RbPbTlBr6 (P312)

The starting structure is a calculated one from the Alexandria database (agm005084853).

We optimised the atoms and lattice with plane-wave r2SCAN in VASP, keeping the symmetry. For comparison we relaxed it with the hybrid HSE06 (VASP), PBEsol (GPAW) and the machine-learned potential PET-OMAD-S.

Computing times, on virtual CPUs of a shared AMD EPYC server
Method | k-points | One run
r2SCAN (VASP) | 4×4×3 | not given
r2SCAN (GPAW) | 4×4×3 | 7.8 min on 6 CPUs
PBEsol (GPAW) | 4×4×3 | 94 s on 2 CPUs
mBEEF (VASP) | 4×4×3 | not given
HSE06 (VASP) | 2×2×2 | not given
PET-OMAD-S | n/a | under 1 s on 1 CPU
One run is the wall time to compute the 9-atom cell from scratch, at fixed geometry with those k-points, plus any analysis of its bands, orbitals and charges, which differs between methods. Semilocal runs correct the energies, forces and stresses of HSE06 (VASP) for a coarse k-mesh, and a single run's time leaves them out.

Spin-orbit coupling is left out of the properties listed below, though the crystal holds Pb and Tl. The formation energy's elemental references include the Br2 molecule. The HSE06 k-mesh is coarse, which can put its gap about 0.05 eV off.

The crystal is trigonal (P312). Its primitive cell in extended XYZ format, in Å:
9
Lattice="7.5795 0 0 -3.7898 6.5641 0 0 0 7.309" pbc="T T T"
Br -1.254 2.513 2.015
Br 2.24 4.221 2.015
Br -0.986 6.394 2.015
Br 0.986 6.394 5.294
Br 1.254 2.513 5.294
Br -2.24 4.221 5.294
Rb 0 0 0
Tl 0 4.376 3.654
Pb 3.79 2.188 3.654

Rb has 6 Br at 3.46 Å; Tl has 6 Br at 2.78 Å; Pb has 6 Br at 3.04 Å.

Property | r2SCAN | HSE06 | PBEsol | PET-OMAD-S
Band gap (eV) | 1.64 | 2.36 | 1.37 | n/a
Formation energy (eV/atom) | −1.190 | −1.068 | −1.059 | −1.025
Volume per atom (Å³) | 40.40 | 41.48 | 39.37 | 39.17
Bulk modulus (GPa) | n/a | n/a | 10 | 12
Harmonic-mean electron mass (m_e) | 1.092 | n/a | 0.955 | n/a
Shear modulus (GPa) | n/a | n/a | 3 | 4
Debye temperature from elasticity (K) | n/a | n/a | 83 | 91
Highest TO phonon at Γ (cm⁻¹) | n/a | n/a | 146 | 144

In r2SCAN the gap is indirect; the valence edge is mainly Br p and Pb s; the conduction edge is mainly Br p and Tl s.

At 0 K, PBEsol finds a vibration that is very soft or unstable.